Relaxed structures: TlMnVCl6

One point defect at a time was put into TlMnVCl6: Cl vacancy; Cu interstitial. The perfect cell has 27 atoms. Its lattice was held, and the atoms relaxed.

A neutral Cl vacancy in TlMnVCl6 (P312), 27-atom cell, spin-polarized, relaxed in r2SCAN:
26
Lattice="3.1967 -5.5369 -7.0428 -6.3935 0 -7.0428 3.1967 5.5369 -7.0428" pbc="T T T"
Cl 3.747 0.046 -16.571
Cl -1.889 -3.611 -16.313
Cl -2.244 0.052 -16.138
Cl -2.056 3.542 -16.145
Tl 0.101 -0.103 -14.076
Cl -1.224 2.106 -12.217
Cl -3.981 -0.019 -12.126
Cl -1.18 -2.398 -11.982
Cl 2.05 3.429 -11.867
Cl 1.895 -3.435 -11.825
Cl 2.285 0.069 -11.794
V -3.18 1.827 -10.776
Mn 3.347 -1.817 -10.556
Mn -3.244 -1.824 -10.541
Mn 0.036 3.29 -10.504
V 3.249 1.833 -10.447
V 0.045 -3.349 -10.267
Cl -2.161 0.134 -9.411
Cl -2.127 3.541 -9.42
Cl -1.922 -3.294 -8.915
Cl 1.299 -2.056 -8.882
Cl 1.31 2.003 -8.936
Tl 2.832 -5.465 -7.32
Tl -0.142 0.061 -6.866
Cl 2.022 3.421 -5.116
Cl 1.97 -3.591 -4.838

A neutral Cl vacancy in TlMnVCl6 (P312), 27-atom cell, spin-polarized, relaxed in PBEsol:
26
Lattice="3.1529 -5.4609 -6.9406 -6.3058 0 -6.9406 3.1529 5.4609 -6.9406" pbc="T T T"
Cl 3.738 0.028 -16.277
Cl -1.88 -3.564 -16.051
Cl -2.206 0.043 -15.948
Cl -2.036 3.468 -15.94
Tl 5.95 0.061 -14.153
Tl 0.074 -0.02 -13.87
Cl -1.205 2.102 -11.953
Cl -1.168 -2.253 -11.853
Cl -3.929 0.038 -11.918
Cl 1.879 -3.407 -11.715
Cl 2.272 0.059 -11.658
Cl 2.01 3.381 -11.688
V -3.141 1.824 -10.553
Mn -3.194 -1.786 -10.418
Mn 3.256 -1.814 -10.398
V 3.201 1.799 -10.329
Mn 0.046 3.284 -10.28
V 0.042 -3.337 -10.208
Cl -2.171 0.12 -9.222
Cl -2.088 3.47 -9.181
Cl -1.913 -3.283 -8.882
Cl 1.293 -2.088 -8.773
Cl 1.303 1.916 -8.825
Tl -0.113 -0.016 -6.805
Cl 2.024 3.418 -4.961
Cl 1.931 -3.511 -4.811

A neutral Cu interstitial in TlMnVCl6 (P312), 27-atom cell, spin-polarized, relaxed in r2SCAN:
28
Lattice="3.1967 -5.5369 -7.0428 -6.3935 0 -7.0428 3.1967 5.5369 -7.0428" pbc="T T T"
Cl -2.117 -3.489 -16.08
Cl -2.231 3.401 -16.117
Tl -0.114 -0.072 -14.086
Tl 6.237 0.025 -13.882
Cl 1.889 -3.489 -12.091
Cl 2.002 3.401 -12.054
Cl -1.269 -2.094 -12.014
Cl 2.304 0.052 -12.005
Cl -1.481 1.851 -11.934
V -0.042 -3.734 -10.683
Mn 3.083 -1.847 -10.564
V 3.083 1.803 -10.564
Mn -0.23 3.58 -10.629
Mn -3.195 -1.957 -10.499
V -3.383 1.803 -10.445
Cl -1.944 -3.686 -9.194
Cl 0.998 -2.103 -9.249
Cl 1.066 1.992 -9.242
Cl -2.545 -0.009 -9.092
Cl 3.861 0.052 -9.123
Cl -2.156 3.443 -9.114
Tl -0.072 0.025 -7.247
Cl -4.077 -0.009 -4.993
Cl 1.902 -3.545 -4.844
Cl 1.971 3.434 -4.837
Cl 1.855 -0.005 -4.645
Cu -0.114 -0.666 -3.521
Cl -2.083 -0.005 -2.398

A neutral Cu interstitial in TlMnVCl6 (P312), 27-atom cell, spin-polarized, relaxed in PBEsol:
28
Lattice="3.1529 -5.4609 -6.9406 -6.3058 0 -6.9406 3.1529 5.4609 -6.9406" pbc="T T T"
Cl 1.23 1.808 -15.979
Cl -2.079 -3.413 -15.833
Cl -2.195 3.344 -15.846
Tl -0.113 -0.095 -13.881
Tl 6.156 0.042 -13.699
Cl 1.854 -3.413 -11.93
Cl 1.97 3.344 -11.917
Cl -1.26 -2.07 -11.798
Cl 2.273 0.05 -11.833
Cl -1.455 1.808 -11.784
V -0.037 -3.674 -10.521
Mn -0.219 3.523 -10.537
Mn 3.04 -1.824 -10.411
V 3.04 1.776 -10.411
Mn -3.159 -1.938 -10.285
V -3.341 1.787 -10.301
Cl 0.987 -2.075 -9.102
Cl 1.051 1.98 -9.132
Cl -2.508 -0.005 -8.952
Cl 3.807 0.05 -8.988
Cl -2.118 3.391 -9.024
Tl -0.075 0.042 -7.123
Cl -4.023 -0.005 -4.929
Cl 1.941 3.386 -4.779
Cl 1.876 -3.481 -4.749
Cl 1.818 0.013 -4.546
Cu -0.113 -0.719 -3.47
Cl -2.043 0.013 -2.394
